Relaxed structures: Pt2Al3

In Pt2Al3, one Al atom in 27 (6-fold site) was replaced by Ga or In. All runs used one cell of 45 atoms, in which the atoms and the lattice relaxed.

Ga substituting for Al (6-fold site) in Pt2Al3 (P-3m1), 1 in 27, relaxed in r2SCAN (VASP):
{"group": "R-3m", "cell": {"a": 12.632, "c": 15.569}, "sites": [["Al", "6c", 0, 0, 0.3331], ["Al", "18f", 0, 0.3334, 0], ["Al", "18h", 0.1102, 0.5551, 0.7846], ["Al", "18h", 0.1107, 0.5553, 0.4506], ["Al", "18h", 0.111, 0.2221, 0.4508], ["Ga", "3a", 0, 0, 0], ["Pt", "18h", 0.1103, 0.5551, 0.6106], ["Pt", "18h", 0.1111, 0.2221, 0.2779], ["Pt", "18h", 0.1111, 0.2221, 0.6108]]}

Ga substituting for Al (6-fold site) in Pt2Al3 (P-3m1), 1 in 27, relaxed in PBEsol (GPAW):
{"group": "R-3m", "cell": {"a": 12.64, "c": 15.571}, "sites": [["Al", "6c", 0, 0, 0.3331], ["Al", "18f", 0, 0.3334, 0], ["Al", "18h", 0.1103, 0.5552, 0.7848], ["Al", "18h", 0.1107, 0.5554, 0.4509], ["Al", "18h", 0.1111, 0.2221, 0.451], ["Ga", "3a", 0, 0, 0], ["Pt", "18h", 0.1103, 0.5552, 0.6113], ["Pt", "18h", 0.1111, 0.2221, 0.2786], ["Pt", "18h", 0.1111, 0.2221, 0.6116]]}

Ga substituting for Al (6-fold site) in Pt2Al3 (P-3m1), 1 in 27, relaxed in BEEF-vdW (VASP):
{"group": "R-3m", "cell": {"a": 12.75, "c": 15.775}, "sites": [["Al", "6c", 0, 0, 0.3332], ["Al", "18f", 0, 0.3335, 0], ["Al", "18h", 0.1101, 0.555, 0.7846], ["Al", "18h", 0.1109, 0.5554, 0.4507], ["Al", "18h", 0.111, 0.2221, 0.4508], ["Ga", "3a", 0, 0, 0], ["Pt", "18h", 0.1097, 0.5548, 0.6098], ["Pt", "18h", 0.111, 0.2221, 0.6102], ["Pt", "18h", 0.1111, 0.2221, 0.2772]]}

In substituting for Al (6-fold site) in Pt2Al3 (P-3m1), 1 in 27, relaxed in r2SCAN (VASP):
{"group": "R-3m", "cell": {"a": 12.701, "c": 15.567}, "sites": [["Al", "6c", 0, 0, 0.333], ["Al", "18f", 0, 0.3347, 0], ["Al", "18h", 0.1072, 0.5536, 0.7842], ["Al", "18h", 0.1102, 0.2204, 0.7844], ["Al", "18h", 0.1105, 0.2209, 0.4505], ["In", "3a", 0, 0, 0], ["Pt", "18h", 0.1029, 0.5515, 0.6099], ["Pt", "18h", 0.1106, 0.2212, 0.6108], ["Pt", "18h", 0.1111, 0.2222, 0.2776]]}

In substituting for Al (6-fold site) in Pt2Al3 (P-3m1), 1 in 27, relaxed in PBEsol (GPAW):
{"group": "R-3m", "cell": {"a": 12.703, "c": 15.568}, "sites": [["Al", "6c", 0, 0, 0.3332], ["Al", "18f", 0, 0.3347, 0], ["Al", "18h", 0.1077, 0.5538, 0.7843], ["Al", "18h", 0.1103, 0.2205, 0.7846], ["Al", "18h", 0.1105, 0.2211, 0.4508], ["In", "3a", 0, 0, 0], ["Pt", "18h", 0.1034, 0.5517, 0.6106], ["Pt", "18h", 0.1106, 0.2213, 0.6115], ["Pt", "18h", 0.1111, 0.2221, 0.2783]]}

In substituting for Al (6-fold site) in Pt2Al3 (P-3m1), 1 in 27, relaxed in BEEF-vdW (VASP):
{"group": "R-3m", "cell": {"a": 12.818, "c": 15.778}, "sites": [["Al", "6c", 0, 0, 0.3333], ["Al", "18f", 0, 0.3347, 0], ["Al", "18h", 0.1074, 0.5537, 0.7841], ["Al", "18h", 0.1099, 0.2199, 0.7844], ["Al", "18h", 0.1105, 0.221, 0.4506], ["In", "3a", 0, 0, 0], ["Pt", "18h", 0.1022, 0.5511, 0.609], ["Pt", "18h", 0.1106, 0.2212, 0.6101], ["Pt", "18h", 0.1111, 0.2222, 0.2769]]}
